Computed properties of Ag2P2O7 (C2/m)

The starting structure is a calculated one, made by putting other elements into a structure from the Materials Project or the Crystallography Open Database and relaxing it with the learned potential PET-OMat.

Structure relaxed by r2SCAN in the program VASP. Also run on that structure: the hybrid HSE06 (VASP). Relaxed separately: PBEsol (VASP) and the machine-learned potential MACE-MPA-0.

Computing times, on virtual CPUs of a shared Intel Xeon server
Method | k-points | One run
r2SCAN (VASP) | 6×6×7 | not given
r2SCAN (GPAW) | 6×6×7 | 5.1 min on 8 CPUs
PBEsol (VASP) | 6×6×7 | not given
HSE06 (VASP) | 6×6×8 | not given
MACE-MPA-0 | n/a | under 1 s on 1 CPU
One run is the wall time to compute the 11-atom cell from scratch, at fixed geometry with those k-points, plus any analysis of its bands, orbitals and charges, which differs between methods. HSE06 (VASP) takes its exact exchange from every second k-point along each axis.

The formation energy's elemental references include orthorhombic P. The density of states is a broadened average over interpolated bands, and can be 20% or more from the value at the Fermi level itself.

{"space_group": "C2/m (No. 12)", "abc_angstrom": [7.19, 8.956, 4.539], "angles": [90, 108.28, 90], "sites": [["O", "2c", 0, 0, 0.5], ["O", "4i", 0.6355, 0, 0.2657], ["O", "8j", 0.2082, 0.1418, 0.2451], ["P", "4i", 0.1978, 0, 0.4183], ["Ag", "4g", 0, 0.3041, 0]]}

Property | Method and value
Band gap (eV) | r2SCAN gives 0.03, HSE06 gives 0.44, PBEsol gives 0.00
Formation energy (eV/atom) | r2SCAN gives −1.600, PBEsol gives −1.484, MACE-MPA-0 gives −1.574
Volume per atom (Å³) | r2SCAN gives 12.62, PBEsol gives 12.66, MACE-MPA-0 gives 13.75
Bulk modulus (GPa) | MACE-MPA-0 gives 44
Density of states within 0.4 eV of E_F (states/eV per atom) | PBEsol gives 0.31

At 0 K, MACE-MPA-0 finds it unstable, with imaginary vibration in a supercell of 22 atoms (down to 32i cm⁻¹).